Relaxed structures from a DFT study of interstitial Zn in WO3 (P21/c)

They can include metastable forms and reference structures, such as a clean host or a free molecule. Learned potentials proposed many of the starting structures, and made any amorphous part.

A periodic cell (O48W16Zn, charge +2), relaxed in r2SCAN:
65
Lattice="0 -10.3897 0 10.5708 0 0.0118 5.0934 -5.1948 7.7434" pbc="T T T"
O 1.304 -8.721 0.007
O 3.988 -1.679 0.034
O 9.267 -6.841 0.069
O 9.264 -1.651 0.091
Zn 3.652 -9.155 0.166
O 4.947 -10.068 1.514
O 2.453 -10.508 1.631
O 2.482 -5.389 1.621
O 5.018 -4.995 1.649
W 1.286 -4.028 1.648
O 7.684 -10.607 1.712
O 10.275 -10.195 1.714
W 6.617 -9.168 1.657
O 7.692 -5.344 1.711
O 10.335 -5.017 1.699
W 6.422 -3.854 1.666
W 11.653 -9.045 1.755
O 5.458 -2.325 2.139
W 9.231 -11.846 2.221
W 3.81 -11.701 2.19
O 2.808 -8 2.165
O 8.073 -7.983 2.22
O 5.49 -7.557 2.175
O 10.714 -7.555 2.236
W 3.96 -6.586 2.24
W 9.069 -6.446 2.221
O 2.767 -2.77 2.212
O 8.055 -2.818 2.227
O 10.755 -2.417 2.214
O 11.804 -9.47 3.838
O 6.48 -9.433 3.826
O 6.492 -4.301 3.826
O 11.838 -4.292 3.809
O 9.171 -11.388 3.941
O 3.891 -11.334 3.895
O 3.878 -6.17 3.931
O 9.099 -6.111 3.945
O 10.22 -13.247 5.506
O 7.579 -12.814 5.473
O 12.919 -12.832 5.522
W 6.425 -9.002 5.532
W 6.519 -3.882 5.525
W 11.752 -3.831 5.501
O 4.939 -13.257 5.589
W 11.872 -9.105 5.56
O 4.892 -8.035 5.562
O 10.221 -8.047 5.574
O 7.575 -7.583 5.554
O 12.897 -7.637 5.554
W 9.117 -11.602 6.004
W 14.486 -11.724 6.097
O 5.344 -10.614 6.055
O 10.616 -10.613 6.098
O 13.239 -10.271 6.055
O 7.941 -10.238 6.093
W 9.224 -6.576 6.053
W 14.427 -6.415 6.128
O 5.38 -5.441 6.087
O 10.636 -5.418 6.074
O 13.243 -5.053 6.084
O 8.032 -4.916 6.246
O 11.755 -13.946 7.699
O 9.055 -12.333 7.684
O 6.395 -8.772 7.695
O 11.688 -8.757 7.695

A periodic cell (O120W40Zn, charge +2), relaxed in r2SCAN:
161
Lattice="5.0934 -10.3897 7.7434 -10.3788 -5.1948 -7.7494 5.4774 -10.3897 -7.7316" pbc="T T T"
W -3.646 -14.378 -13.822
O -3.706 -14.617 -11.653
O -1.013 -16.547 -11.57
O -6.294 -11.357 -11.576
O -2.562 -18.007 -9.98
W -3.728 -14.184 -9.952
O 0.037 -18.376 -9.914
W 1.536 -14.179 -9.947
O -5.26 -13.189 -9.916
O 0.02 -13.175 -9.927
O -2.579 -12.79 -9.944
O -7.523 -10.208 -9.477
W -1.042 -21.98 -9.4
O -2.231 -20.606 -9.445
W -1.062 -16.791 -9.407
O -4.851 -15.792 -9.381
O 0.444 -15.769 -9.42
O -2.247 -15.41 -9.44
W -6.34 -11.596 -9.417
W -1.067 -11.574 -9.397
O -4.827 -10.574 -9.434
O -2.223 -10.17 -9.439
O 1.52 -19.14 -7.787
O -3.754 -13.946 -7.798
O 1.515 -13.941 -7.785
O -3.765 -8.746 -7.79
O -1.121 -22.382 -7.69
O -1.139 -17.2 -7.699
O -6.411 -11.99 -7.709
O -1.133 -11.99 -7.692
O 4.146 -12.012 -7.667
O -6.437 -6.824 -7.698
O -0.085 -20.544 -6.062
W 1.418 -19.521 -6.079
O 2.61 -15.75 -6.056
O -0.08 -15.353 -6.065
O 5.2 -15.374 -6.073
W 1.458 -14.357 -6.081
W -3.845 -14.346 -6.094
O -5.354 -10.175 -6.076
W -3.845 -9.17 -6.085
W 1.439 -9.153 -6.073
O -7.961 -5.376 -6.059
O 2.601 -20.943 -6.03
O -2.68 -15.752 -6.041
O -2.658 -10.538 -6.04
O 2.615 -10.546 -6.021
O -0.073 -10.162 -6.039
O 5.207 -10.174 -6.045
O 0.379 -23.154 -5.56
O -2.314 -18.346 -5.553
O 0.36 -17.946 -5.574
O -2.333 -13.153 -5.557
O -4.935 -12.78 -5.583
O 5.631 -12.773 -5.56
O 2.967 -7.956 -5.55
O -4.93 -7.575 -5.572
O 0.375 -7.518 -5.594
W -1.173 -6.546 -5.55
O 2.963 -23.555 -5.532
W -1.144 -22.169 -5.537
O 2.957 -18.346 -5.547
W 4.126 -16.963 -5.518
W -1.156 -16.911 -5.536
O 2.954 -13.15 -5.519
O 0.362 -12.774 -5.549
W -6.459 -11.766 -5.546
W -1.157 -11.767 -5.523
W 4.118 -11.762 -5.517
O -7.624 -7.982 -5.545
O -2.331 -7.916 -5.535
W -6.468 -6.602 -5.536
O 1.406 -19.772 -3.913
O 1.417 -14.67 -3.898
O -3.915 -14.609 -3.93
O 6.688 -14.641 -3.941
O -3.883 -9.403 -3.932
O 1.41 -9.399 -3.907
O -1.188 -6.097 -3.856
O -3.88 -4.218 -3.933
O 4.057 -21.725 -3.82
O -1.191 -16.535 -3.826
O 4.051 -16.517 -3.81
O -6.492 -11.357 -3.839
O -1.207 -11.369 -3.814
O 4.09 -11.352 -3.788
O 2.5 -12.797 -2.256
W 1.346 -19.372 -2.205
W 6.707 -19.426 -2.204
O -0.181 -18.382 -2.181
O 5.124 -18.39 -2.183
O -2.771 -18.005 -2.234
O 7.801 -17.997 -2.19
O 2.484 -17.923 -2.186
W -3.933 -14.19 -2.222
W 1.357 -14.208 -2.207
W 6.661 -14.203 -2.244
O -5.464 -13.196 -2.179
O -0.161 -13.21 -2.168
O 5.125 -13.218 -2.217
O -2.768 -12.811 -2.201
W -3.918 -8.989 -2.226
W 1.338 -8.983 -2.202
O -0.171 -7.981 -2.195
O -2.753 -7.6 -2.219
O 2.527 -7.619 -2.179
W 1.362 -3.814 -2.241
O -0.178 -2.801 -2.175
O -2.775 -2.404 -2.196
O 5.547 -20.975 -1.679
O 8.158 -20.603 -1.687
W 4.082 -16.883 -1.685
W -1.251 -16.789 -1.655
O -5.024 -15.792 -1.67
O 5.547 -15.781 -1.654
O -2.424 -15.408 -1.706
W -1.248 -11.597 -1.658
W 4.027 -11.595 -1.723
O -5.013 -10.584 -1.691
O 0.269 -10.594 -1.678
O -2.419 -10.211 -1.696
W -1.26 -6.383 -1.663
O 0.263 -5.387 -1.69
O -2.433 -5.003 -1.699
O 0.284 -15.802 -1.645
O 2.866 -10.231 -1.624
O 2.957 -15.281 -1.478
O -3.964 -13.962 -0.051
O 6.66 -13.905 -0.057
O 1.32 -3.561 -0.066
O 6.605 -19.16 -0.044
O 3.984 -17.263 0.024
O 1.343 -13.881 -0.008
O 3.95 -12.314 -0.034
O 1.302 -8.749 -0.05
O -1.319 -6.804 0.04
O -1.321 -12.009 0.051
Zn 3.647 -14.319 0.171
O 4.93 -15.24 1.465
O 2.447 -15.69 1.607
W 6.607 -14.316 1.649
O 2.437 -10.568 1.644
O 5.013 -10.188 1.609
W 1.242 -3.986 1.636
O 7.675 -15.756 1.694
O -0.283 -15.371 1.658
W 1.157 -14.307 1.72
O -0.257 -10.181 1.682
W 1.258 -9.179 1.652
O 2.417 -5.37 1.668
O 2.809 -13.166 2.164
O 0.162 -12.757 2.197
O 5.473 -12.737 2.17
W -1.42 -11.727 2.204
W 3.953 -11.733 2.221
O 2.763 -7.966 2.185
O 0.162 -7.583 2.2
O 6.437 -14.611 3.787
O 1.234 -9.432 3.819
O 3.886 -11.335 3.919
W 3.867 -11.63 6.099

A periodic cell (O48W16Zn, charge +2), relaxed in r2SCAN:
65
Lattice="0 -10.3897 0 10.5708 0 0.0118 5.0934 -5.1948 7.7434" pbc="T T T"
O 3.989 -6.897 0.018
O 3.971 -1.703 0.047
O 9.199 -1.725 0.04
O 9.253 -6.862 0.058
O 7.715 -5.411 1.605
O 10.337 -5.027 1.613
W 6.551 -4.029 1.633
W 1.157 -3.878 1.623
O 2.451 -10.624 1.664
O 7.668 -10.63 1.688
O 5.009 -10.232 1.662
O 10.33 -10.242 1.667
W 1.315 -9.238 1.655
W 6.387 -9.078 1.653
O 2.432 -5.379 1.693
O 5.043 -5.018 1.669
O 5.444 -7.592 2.13
W 9.224 -6.672 2.108
W 3.964 -11.86 2.225
W 9.097 -11.639 2.163
O 2.773 -8.02 2.188
O 8.064 -8.04 2.195
O 10.743 -7.634 2.209
W 3.788 -6.501 2.182
O 2.808 -2.846 2.19
O 5.524 -2.407 2.213
O 10.73 -2.416 2.155
O 8.171 -2.937 2.379
O 6.482 -9.485 3.796
O 11.781 -9.488 3.816
O 9.142 -5.941 3.794
O 11.767 -4.278 3.818
O 3.867 -11.407 3.924
O 9.155 -11.326 3.884
O 3.872 -6.197 3.903
O 6.511 -4.312 3.856
Zn 8.995 -3.934 3.942
O 10.049 -13.352 5.371
O 4.83 -13.278 5.55
O 7.553 -12.867 5.512
W 6.548 -9.127 5.51
W 11.702 -9.034 5.51
O 10.161 -8.052 5.494
O 7.613 -7.67 5.476
O 12.859 -7.645 5.513
W 11.872 -3.96 5.55
O 12.818 -12.818 5.563
O 4.921 -8.094 5.563
W 6.36 -3.852 5.566
O 5.328 -10.65 6.04
O 7.944 -10.319 6.012
O 10.606 -5.458 6.045
O 7.929 -5.082 6.025
O 13.235 -5.083 6
W 9.182 -11.73 6.054
W 14.379 -11.615 6.073
O 10.638 -10.669 6.051
O 13.212 -10.242 6.069
W 14.481 -6.61 6.066
W 9.111 -6.474 6.098
O 5.311 -5.469 6.097
O 6.431 -8.772 7.649
O 6.402 -14 7.691
O 11.628 -13.993 7.662
O 11.677 -8.756 7.684

A periodic cell (O120W40Zn, charge +2), relaxed in r2SCAN:
161
Lattice="5.0934 -10.3897 7.7434 -10.3788 -5.1948 -7.7494 5.4774 -10.3897 -7.7316" pbc="T T T"
W -3.653 -14.351 -13.83
O -3.724 -14.568 -11.659
O -1.041 -16.537 -11.557
O -6.293 -11.33 -11.561
O -2.62 -17.976 -9.951
W 1.528 -14.185 -9.951
W -3.773 -14.149 -9.955
O -0.042 -18.384 -9.916
O -5.313 -13.173 -9.917
O 0 -13.178 -9.911
O -2.607 -12.767 -9.935
O -2.254 -20.589 -9.452
O -7.53 -10.176 -9.451
W -1.089 -22.012 -9.402
W -1.107 -16.748 -9.402
O -4.861 -15.765 -9.423
O 0.424 -15.774 -9.416
O -2.271 -15.369 -9.435
W -6.358 -11.554 -9.404
W -1.074 -11.575 -9.404
O -4.836 -10.564 -9.394
O -2.24 -10.19 -9.429
O 1.506 -19.126 -7.793
O -3.783 -13.922 -7.786
O 1.491 -13.927 -7.787
O -3.757 -8.673 -7.78
O -1.172 -22.398 -7.696
O -1.168 -17.174 -7.699
O -6.446 -11.975 -7.702
O -1.138 -11.993 -7.675
O 4.135 -11.98 -7.697
O -6.429 -6.794 -7.696
O -0.087 -20.541 -6.077
W 1.424 -19.529 -6.076
O 2.603 -15.741 -6.078
O 5.191 -15.36 -6.079
O -0.085 -15.34 -6.059
W -3.885 -14.345 -6.083
W 1.455 -14.349 -6.085
O -2.701 -10.547 -6.117
O 2.612 -10.515 -6.059
O 5.208 -10.153 -6.067
O -5.363 -10.136 -6.08
O -0.078 -10.125 -6.115
W -3.853 -9.137 -6.09
W 1.436 -9.118 -6.114
O 2.6 -20.924 -6.028
O -2.685 -15.715 -6.039
O -7.962 -5.344 -6.049
O 0.36 -23.134 -5.575
O -2.342 -18.318 -5.556
O 0.342 -17.942 -5.577
O 2.937 -13.131 -5.554
O 5.627 -12.753 -5.578
O -4.938 -12.742 -5.581
W -1.181 -11.757 -5.613
O -7.62 -7.953 -5.56
O 0.335 -7.549 -5.569
W -1.16 -6.449 -5.569
O 2.953 -23.523 -5.529
W -1.161 -22.141 -5.523
O 2.941 -18.331 -5.545
W 4.119 -16.952 -5.532
W -1.168 -16.909 -5.536
O -2.332 -13.121 -5.494
O 0.334 -12.738 -5.535
W -6.474 -11.743 -5.544
W 4.102 -11.735 -5.542
O 2.946 -7.927 -5.531
O -4.906 -7.537 -5.548
W -6.462 -6.571 -5.53
O -2.239 -8.07 -5.335
O 1.371 -19.785 -3.916
O -3.92 -14.588 -3.931
O 1.394 -14.594 -3.931
O 6.65 -14.598 -3.918
O -1.237 -11.037 -3.917
O -3.905 -9.45 -3.893
O 1.389 -9.414 -3.926
O -1.213 -6.072 -3.858
O -3.912 -4.2 -3.929
O 4.076 -21.722 -3.804
O -1.216 -16.531 -3.826
O 4.068 -16.528 -3.83
O -6.5 -11.341 -3.835
O 4.07 -11.343 -3.829
Zn -1.449 -9.043 -3.75
O -0.314 -8.094 -2.384
O -2.808 -7.62 -2.269
W 1.336 -19.362 -2.211
W 6.617 -19.373 -2.228
O -0.192 -18.369 -2.174
O 5.093 -18.369 -2.183
O -2.798 -17.976 -2.206
O 2.499 -17.977 -2.219
O 7.784 -17.981 -2.222
W -3.937 -14.181 -2.224
W 1.331 -14.178 -2.228
W 6.654 -14.208 -2.211
O -5.475 -13.18 -2.172
O -0.206 -13.161 -2.238
O 5.083 -13.196 -2.163
O -2.783 -12.774 -2.247
O 2.48 -12.78 -2.198
W -4.025 -9 -2.175
W 1.431 -9.037 -2.206
O 2.455 -7.565 -2.196
W 1.33 -3.784 -2.222
O -0.201 -2.799 -2.179
O -2.785 -2.416 -2.199
O 5.53 -20.963 -1.669
O 8.121 -20.585 -1.711
W -1.275 -16.779 -1.66
W 4.005 -16.778 -1.66
O -5.042 -15.77 -1.703
O 0.234 -15.76 -1.69
O 5.519 -15.772 -1.657
O -2.446 -15.384 -1.704
O 2.836 -15.385 -1.703
W -1.267 -11.605 -1.655
W 4.063 -11.645 -1.681
O 0.238 -10.591 -1.687
O -2.421 -10.175 -1.736
O 2.843 -10.191 -1.733
W -1.26 -6.412 -1.682
O 0.261 -5.429 -1.705
O -2.447 -5.041 -1.695
O -5.05 -10.591 -1.65
O 6.618 -19.097 -0.073
O -3.957 -13.933 -0.061
O 1.285 -13.945 -0.058
O 1.256 -8.727 -0.085
O 1.298 -3.557 -0.065
O 3.903 -17.211 0.049
O 6.606 -13.93 -0.047
O -1.361 -12.002 0.042
O 3.938 -11.995 0.031
O -1.312 -6.851 0.015
W 1.233 -9.153 1.632
W 1.222 -3.954 1.642
O 2.375 -15.794 1.688
O 7.7 -15.726 1.693
O -0.286 -15.353 1.671
O 5.01 -15.34 1.666
W 1.205 -14.333 1.652
W 6.577 -14.315 1.662
O 2.4 -10.542 1.657
O -0.284 -10.156 1.666
O 4.995 -10.159 1.662
O 2.407 -5.336 1.696
O 2.757 -13.171 2.169
O 0.157 -12.75 2.156
O 5.433 -12.747 2.159
W 3.903 -11.765 2.197
W -1.383 -11.736 2.218
O 2.75 -7.945 2.176
O 0.162 -7.56 2.173
O 6.468 -14.581 3.812
O 1.176 -9.401 3.799
O 3.853 -11.354 3.902
W 3.82 -11.578 6.069

A periodic cell (O48W16Zn, charge +2), relaxed in r2SCAN:
65
Lattice="0 -10.3897 0 10.5708 0 0.0118 5.0934 -5.1948 7.7434" pbc="T T T"
O 1.345 -8.482 0.035
O 4.006 -6.879 0.008
O 9.212 -6.865 0.04
Zn 1.335 -6.482 0.05
O 3.977 -1.668 0.063
O 9.256 -1.636 0.064
O 2.329 -5.498 1.489
O 2.423 -10.579 1.629
W 6.536 -4.004 1.629
O 7.693 -10.526 1.702
O 5.015 -10.186 1.677
O 10.331 -10.173 1.651
W 1.271 -9.213 1.733
W 6.447 -9.08 1.673
O 7.712 -5.375 1.66
O 5.006 -4.97 1.652
O 10.313 -4.979 1.661
W 1.151 -3.816 1.702
W 3.967 -11.809 2.219
W 9.066 -11.69 2.195
O 8.05 -7.982 2.24
O 5.442 -7.545 2.189
O 10.762 -7.507 2.168
W 3.854 -6.525 2.21
O 2.804 -2.828 2.224
O 8.051 -2.779 2.211
O 5.489 -2.379 2.196
O 10.721 -2.357 2.199
O 2.807 -7.995 2.256
W 9.19 -6.585 2.25
O 11.769 -9.4 3.787
O 6.515 -4.261 3.81
O 11.821 -4.301 3.821
O 3.915 -11.351 3.921
O 9.149 -11.304 3.902
O 6.448 -9.483 3.87
O 3.85 -6.079 3.898
O 9.133 -6.148 3.947
O 4.947 -13.207 5.543
O 10.246 -13.212 5.488
O 7.634 -12.822 5.532
W 11.734 -8.964 5.522
O 12.892 -7.595 5.52
W 11.714 -3.907 5.528
W 6.458 -3.815 5.497
O 12.902 -12.834 5.558
W 6.428 -9.053 5.564
O 4.904 -8.04 5.576
O 10.205 -8.014 5.552
O 7.601 -7.66 5.553
W 9.195 -11.617 6.05
O 10.694 -10.609 6.04
O 13.284 -10.196 6.034
W 14.308 -11.666 6.07
O 7.971 -10.255 6.115
W 9.07 -6.435 6.105
W 14.44 -6.416 6.107
O 5.358 -5.385 6.1
O 10.608 -5.411 6.062
O 7.916 -5.046 6.137
O 13.231 -5.042 6.097
O 5.461 -10.715 6.284
O 11.652 -13.935 7.706
O 11.705 -8.767 7.668
O 6.393 -8.681 7.732

A periodic cell (O120W40Zn, charge +2), relaxed in r2SCAN:
161
Lattice="5.0934 -10.3897 7.7434 -10.3788 -5.1948 -7.7494 5.4774 -10.3897 -7.7316" pbc="T T T"
W -3.676 -14.352 -13.809
O -1.032 -16.534 -11.566
O -3.729 -14.594 -11.65
O -6.332 -11.355 -11.556
W 1.506 -14.183 -9.953
O -0.019 -18.38 -9.913
O -2.602 -17.977 -9.929
W -3.756 -14.16 -9.948
O -5.29 -13.183 -9.909
O 0.003 -13.176 -9.902
O -2.595 -12.776 -9.937
W -1.082 -21.978 -9.386
O -2.244 -20.582 -9.428
W -1.096 -16.767 -9.398
O -4.831 -15.775 -9.395
O 0.445 -15.779 -9.444
O -2.243 -15.373 -9.432
W -6.379 -11.59 -9.403
W -1.093 -11.566 -9.371
O -4.87 -10.578 -9.418
O -7.56 -10.216 -9.448
O -2.262 -10.188 -9.405
O 1.481 -19.157 -7.783
O -3.774 -13.932 -7.784
O 1.495 -13.938 -7.801
O -3.812 -8.772 -7.778
O -1.164 -22.387 -7.681
O -1.148 -17.17 -7.69
O -6.456 -12.007 -7.696
O -1.166 -11.993 -7.669
O 4.131 -12.011 -7.685
O -6.457 -6.796 -7.686
O -0.108 -20.559 -6.051
W 1.393 -19.549 -6.072
O -0.091 -15.348 -6.065
W -3.87 -14.353 -6.083
W 1.392 -14.31 -6.089
O 5.196 -10.177 -6.055
W -3.875 -9.153 -6.067
W 1.43 -9.185 -6.068
O 2.587 -20.928 -6.023
O -2.695 -15.733 -6.029
O 2.577 -15.735 -6.033
O 5.186 -15.361 -6.041
O 2.594 -10.562 -6.03
O -2.698 -10.547 -6.002
O -5.394 -10.176 -6.046
O -0.104 -10.17 -6.05
O -7.973 -5.347 -6.038
O 0.323 -23.156 -5.56
O 0.346 -17.946 -5.568
O -4.937 -12.756 -5.562
O 0.345 -12.753 -5.566
O -2.363 -7.941 -5.568
O -4.951 -7.562 -5.573
O 2.93 -23.527 -5.501
W -1.204 -22.159 -5.518
O -2.35 -18.33 -5.546
O 2.935 -18.343 -5.534
W -1.188 -16.949 -5.519
W 4.017 -16.905 -5.521
O 2.947 -13.154 -5.54
O -2.348 -13.135 -5.501
O 5.634 -12.769 -5.544
W -6.461 -11.764 -5.534
W 4.118 -11.772 -5.515
W -1.199 -11.741 -5.498
O -7.628 -7.973 -5.549
O 2.918 -7.963 -5.51
O 0.336 -7.581 -5.527
W -6.49 -6.573 -5.538
W -1.165 -6.58 -5.536
O -3.941 -4.182 -3.961
O 1.363 -19.781 -3.904
O -3.928 -14.597 -3.912
O 1.381 -14.604 -3.909
O 6.68 -14.603 -3.905
O 1.339 -9.467 -3.876
O -3.92 -9.392 -3.913
O 4.054 -21.705 -3.786
O -1.202 -16.535 -3.811
O 4.02 -16.518 -3.81
O -6.526 -11.37 -3.826
O -1.168 -11.332 -3.78
O 4.064 -11.34 -3.804
O -1.257 -6.16 -3.833
W 1.324 -19.371 -2.198
W 6.613 -19.378 -2.203
O -0.19 -18.356 -2.158
O 5.102 -18.361 -2.187
O -2.786 -17.986 -2.178
O 2.494 -17.985 -2.17
O 7.79 -17.999 -2.172
W -3.99 -14.232 -2.2
W 1.326 -14.201 -2.211
W 6.633 -14.189 -2.201
O -5.471 -13.183 -2.169
O -0.194 -13.197 -2.164
O 5.096 -13.185 -2.19
O -2.797 -12.791 -2.173
O 2.472 -12.775 -2.171
W -3.979 -8.974 -2.207
W 1.315 -9.009 -2.182
O -0.222 -8.037 -2.152
O -2.807 -7.597 -2.184
O 2.48 -7.638 -2.202
W 1.328 -3.787 -2.211
O -0.196 -2.781 -2.184
O -2.794 -2.41 -2.212
O 5.525 -20.962 -1.652
O 8.121 -20.595 -1.667
O -5.042 -15.784 -1.678
O 5.521 -15.768 -1.677
O -2.437 -15.381 -1.7
W -1.365 -11.638 -1.66
W 4.057 -11.598 -1.685
O -5.026 -10.599 -1.682
O -2.404 -10.179 -1.696
W -1.287 -6.392 -1.665
O 0.234 -5.395 -1.711
O -2.452 -5 -1.723
W -1.273 -16.775 -1.645
W 4.004 -16.773 -1.642
O 0.249 -15.75 -1.602
O 2.829 -15.38 -1.632
O 2.844 -10.217 -1.62
O 0.348 -10.705 -1.445
O 6.583 -19.147 -0.025
O -3.973 -13.942 -0.04
O 6.577 -13.942 -0.039
O 1.308 -13.647 0.031
O 3.911 -12.051 0.028
Zn 1.398 -11.643 -0.004
O 1.279 -8.67 -0.019
O -1.351 -6.779 0.048
O 1.302 -3.578 -0.042
O 3.963 -17.198 0.061
O -1.391 -12.03 0.055
O 2.291 -10.661 1.495
O 2.383 -15.723 1.628
O -0.277 -15.348 1.643
O -0.284 -10.161 1.646
O 7.673 -15.739 1.711
O 4.985 -15.353 1.69
W 1.229 -14.363 1.735
W 6.506 -14.352 1.67
O 4.973 -10.141 1.658
W 1.178 -9.039 1.693
O 2.383 -5.401 1.707
W 1.233 -3.992 1.664
O 0.147 -12.703 2.175
O 5.418 -12.736 2.176
W -1.408 -11.734 2.244
W 3.899 -11.74 2.213
O 2.779 -8.028 2.195
O 0.132 -7.55 2.186
O 2.758 -13.151 2.255
O 6.468 -14.568 3.821
O 1.2 -9.424 3.819
O 3.84 -11.282 3.906
W 3.795 -11.602 6.087

A periodic cell (O48W16Zn, charge +2), relaxed in r2SCAN:
65
Lattice="0 -10.3897 0 10.5708 0 0.0118 5.0934 -5.1948 7.7434" pbc="T T T"
O 6.526 -3.613 0.012
O 1.315 -8.733 0.055
O 3.963 -6.937 0.11
O 9.291 -6.764 0.113
O 1.374 -3.345 0.055
O 9.258 -1.726 0.062
O 4.055 -1.644 0.073
Zn 1.081 -1.345 0.256
O 2.326 -10.763 1.545
O 7.737 -10.644 1.702
O 10.328 -10.24 1.687
W 6.781 -9.094 1.721
O 2.407 -5.48 1.664
O 4.976 -5.036 1.725
W 6.372 -3.885 1.736
O 5.059 -10.144 1.797
W 11.688 -9.009 1.792
O 7.637 -5.393 1.788
O 10.347 -4.946 1.788
W 1.502 -3.945 1.797
O 10.789 -2.346 2.149
W 3.946 -11.51 2.196
O 8.143 -7.988 2.182
O 5.502 -7.624 2.236
O 10.718 -7.579 2.245
W 9.172 -6.274 2.213
O 2.873 -2.857 2.235
O 5.421 -2.385 2.225
W 9.176 -11.852 2.279
O 2.818 -8.094 2.28
W 3.973 -6.684 2.26
O 8.05 -2.867 2.265
O 11.841 -4.203 3.849
O 3.841 -11.292 3.931
O 11.79 -9.533 3.865
O 6.611 -9.443 3.866
O 6.398 -4.319 3.93
O 9.138 -11.443 3.98
O 3.914 -6.214 3.962
O 9.175 -6.108 3.956
O 4.916 -13.245 5.646
O 10.242 -13.243 5.624
O 7.581 -12.898 5.631
O 12.916 -12.789 5.615
W 11.608 -9.233 5.595
W 6.511 -9.018 5.561
O 4.986 -8.019 5.565
O 10.251 -8.037 5.551
O 12.866 -7.661 5.629
O 7.669 -7.624 5.614
W 6.345 -3.972 5.645
W 11.785 -3.805 5.582
W 8.974 -11.774 6.14
W 14.445 -11.588 6.143
O 10.607 -10.688 6.067
O 5.39 -10.59 6.105
O 13.263 -10.2 6.122
W 14.233 -6.583 6.067
W 9.205 -6.408 6.106
O 10.732 -5.428 6.083
O 8.016 -5.036 6.136
O 13.328 -5.017 6.074
O 7.963 -10.267 6.174
O 5.489 -5.548 6.337
O 11.77 -13.988 7.744
